Tetragonal NbNi6Ga from first principles

The starting structure is a calculated one from the Alexandria database (agm005764428).

The geometry is from PBEsol (420 eV cutoff) under symmetry constraints. Values from the machine-learned potential MACE-MPA-0 follow a separate relaxation.

Computing times, on virtual CPUs of a shared AMD EPYC server
Method | k-points | One run
PBEsol | 10×10×5 | 28 s on 1 CPU
r2SCAN | 10×10×5 | 85 s on 2 CPUs
HSE06 | 8×8×4 | 43 s on 4 CPUs
MACE-MPA-0 | n/a | under 1 s on 1 CPU
One run is the wall time to compute the 8-atom cell from scratch, at fixed geometry with those k-points, plus any analysis of its bands, orbitals and charges, which differs between methods.

The properties listed below are for a state with no moment on Ni. The resistivity is only the part that phonons cause in a perfect, ordered crystal, by the Boltzmann equation with harmonic phonons and no thermal expansion. In tests, half of 74 compounds measured 1.1 to 2 times r2SCAN's value, or 1.2 to 2.1 times PBEsol's, in part from their defects. A quarter measured more, carbides often several times as much, and a few about a third less than was computed. The mean over directions is the inverse of the mean conductivity, and is near a polycrystal's value.

Formation energy (eV/atom): PBEsol gives −0.359, MACE-MPA-0 gives −0.323
Volume per atom (Å³): PBEsol gives 11.42, MACE-MPA-0 gives 11.93
Resistivity from phonons at 300 K (mean over directions), in μΩ cm: PBEsol gives 18.3
Bulk modulus (GPa): PBEsol gives 220, MACE-MPA-0 gives 197

It has no band gap in PBEsol, and the states at the Fermi level are mainly Ni d. It has none in HSE06 either.

At 0 K, PBEsol finds no imaginary vibration in a supercell of 256 atoms.

data_NbNi6Ga
_symmetry_space_group_name_H-M 'P4/mmm'
_symmetry_Int_Tables_number 123
_cell_length_a 3.588
_cell_length_b 3.588
_cell_length_c 7.101
_cell_angle_alpha 90
_cell_angle_beta 90
_cell_angle_gamma 90
loop_
_atom_site_label
_atom_site_fract_x
_atom_site_fract_y
_atom_site_fract_z
Ni1 0.5 0.5 0
Ni2 0.5 0.5 0.5
Ni3 0 0.5 0.2531
Ga1 0 0 0.5
Nb1 0 0 0